Computed properties of CuGaO2 (Cmmm)

The starting structure is that of ZnO (P4_2/mnm), with Zn replaced by equal parts of Cu and Ga in one ordered arrangement.

How was it computed?
The geometry is from PBE (VASP, 520 eV cutoff) under symmetry constraints. Values from the machine-learned potential SevenNet-l3i5 follow a separate relaxation.

Computing times, on virtual CPUs of a shared server
Method | k-points | One run
PBE (VASP) | 7×7×13 | 2.8 min on 4 CPUs
r2SCAN+D4 (VASP) | 7×7×13 | 7.5 min on 16 CPUs
SevenNet-l3i5 | n/a | under 1 s on 1 CPU
One run is the wall time to compute the 8-atom cell from scratch, at fixed geometry with those k-points, plus any analysis of its bands, orbitals and charges, which differs between methods.

A machine-learned potential finds that this structure, once disturbed, distorts and gains at least 36 meV per atom. The density of states is a broadened average over interpolated bands, and can be 20% or more from the value at the Fermi level itself. The orbitals' densities at the program's own Fermi level add up to more than the PBE density of states. Two such values in three are over 10% too low, and some by half.

Where are the atoms?
data_CuGaO2
_symmetry_space_group_name_H-M 'Cmmm'
_symmetry_Int_Tables_number 65
_cell_length_a 7.717
_cell_length_b 8.629
_cell_length_c 3.126
_cell_angle_alpha 90
_cell_angle_beta 90
_cell_angle_gamma 90
loop_
_atom_site_label
_atom_site_fract_x
_atom_site_fract_y
_atom_site_fract_z
O1 0.1862 0 0.5
O2 0 0.3444 0
Cu1 0 0.1864 0.5
Ga1 0.3203 0 0

What is known of its stability?
At 0 K, SevenNet-l3i5 finds it unstable, with imaginary vibration at the zone centre (down to 79i cm⁻¹).

What does the calculation predict?
Formation energy (eV/atom): PBE gives −1.112, SevenNet-l3i5 gives −1.130
Volume per atom (Å³): PBE gives 13.01, SevenNet-l3i5 gives 12.86
Density of states at E_F (states/eV per atom): PBE gives 0.27

It has no band gap in PBE, and the states at the Fermi level are mainly Cu d.

What has been measured?
A sample of this composition has been made, with a cell that fits R-3m (quoted by Cerutti Torres et al., 2024).